Relaxed structures: GeSiO4

One point defect at a time was put into GeSiO4: O vacancy (site 1 of 2); Si-on-Ge antisite; O interstitial. The perfect cell has 24 atoms. Its lattice was held, and the atoms relaxed.

A neutral O vacancy (site 1 of 2) in GeSiO4 (C2221), 24-atom cell, relaxed in PBEsol (Quantum ESPRESSO):
23
Lattice="0 7.0601 0 -7.0652 0 0 3.5326 -3.5301 6.9996" pbc="T T T"
Si -2.298 3.426 0.128
O -6.513 5.86 0.497
O -4.628 0.55 1.161
O -1.32 3.907 1.311
Ge -3.288 1.65 1.524
Ge 0.025 4.891 1.839
O -2.082 0.429 2.017
O -5.845 3.714 2.298
O -3.809 2.267 3.11
O -0.516 -1.308 3.25
Si -1.404 0.056 3.439
Si -4.844 3.425 3.555
O -0.366 1.247 3.835
O -4.003 4.798 3.822
O -2.413 -0.154 4.717
O 1.457 3.016 4.952
Ge -3.607 -1.323 5.22
Ge 0.004 2.096 5.298
O -1.292 3.212 5.631
O 1.982 -0.53 5.751
O -3.103 -2.226 6.615
O 0.146 1.037 6.708
Si -2.098 -3.453 6.996

A neutral O interstitial in GeSiO4 (C2221), 24-atom cell, relaxed in PBEsol (Quantum ESPRESSO):
25
Lattice="0 7.0601 0 -7.0652 0 0 3.5326 -3.5301 6.9996" pbc="T T T"
Si -2.417 3.504 0.123
O -6.592 5.649 0.158
O -3.526 2.469 0.676
O -1.245 3.703 1.232
O -4.837 0.128 1.327
Ge 0.102 4.757 1.607
Ge -3.623 1.24 1.906
O -2.166 0.332 2.216
O -5.658 3.748 2.166
O -0.171 -1.207 2.923
Si -1.114 0.005 3.425
O -4.038 2.061 3.377
Si -4.805 3.495 3.534
O -0.209 1.312 3.795
O -3.698 4.676 3.763
O -1.796 -0.478 4.822
O 1.355 3.384 4.878
Ge -3.229 -1.411 5.139
Ge 0.085 2.252 5.239
O -4.37 -0.05 5.287
O -1.284 3.274 5.595
O 1.523 -0.849 5.737
O -3.104 -2.289 6.645
O 0.459 1.407 6.723
Si -2.163 3.466 6.952
